Crystal record: SrPbO3 (Pm-3m)

This crystal was built from SrRuO3 (Cmcm) by replacing Ru by Pb, then relaxing it anew from a structure of space group Pm-3m.

PBE: plane-wave DFT (VASP), gave the structure
SevenNet-0: machine-learned potential, relaxed for itself

Computing times, on virtual CPUs of a shared server
Method | k-points | One run
PBE (VASP) | 8×8×8 | 26 s on 1 CPU
r2SCAN (VASP) | 8×8×8 | 1.9 min on 1 CPU
SevenNet-0 | n/a | under 1 s on 1 CPU
One run is the wall time to compute the 5-atom cell from scratch, at fixed geometry with those k-points, plus any analysis of its bands, orbitals and charges, which differs between methods.

A machine-learned potential finds that this structure, once disturbed, distorts and gains at least 136 meV per atom. The density of states is a broadened average over interpolated bands, and can be 20% or more from the value at the Fermi level itself. The orbitals' densities at the program's own Fermi level add up to more than the PBE density of states. Two such values in three are over 10% too low, and some by half. A review of the runs doubts the density of states, as the average over energy may be centred away from the program's own Fermi level.

Formation energy (eV/atom): PBE gives −1.598, SevenNet-0 gives −1.642
Volume per atom (Å³): PBE gives 15.79, SevenNet-0 gives 15.79
Bulk modulus (GPa): SevenNet-0 gives 103
Density of states at E_F (states/eV per atom): PBE gives 0.13

It has no band gap in PBE, and the states at the Fermi level are mainly O p.

A sample of this composition has been made, with a cell that fits Pnma (Ksepko et al., 2023).

At 0 K, SevenNet-0 finds it unstable, with imaginary vibration at the zone centre (down to 113i cm⁻¹). In PBE another structure, of space group Imma, lies 122 meV/atom lower.

Cubic, Pm-3m (No. 221), with a = 4.290 Å
O 3d (0, 0, 1/2)
Sr 1b (1/2, 1/2, 1/2)
Pb 1a (0, 0, 0)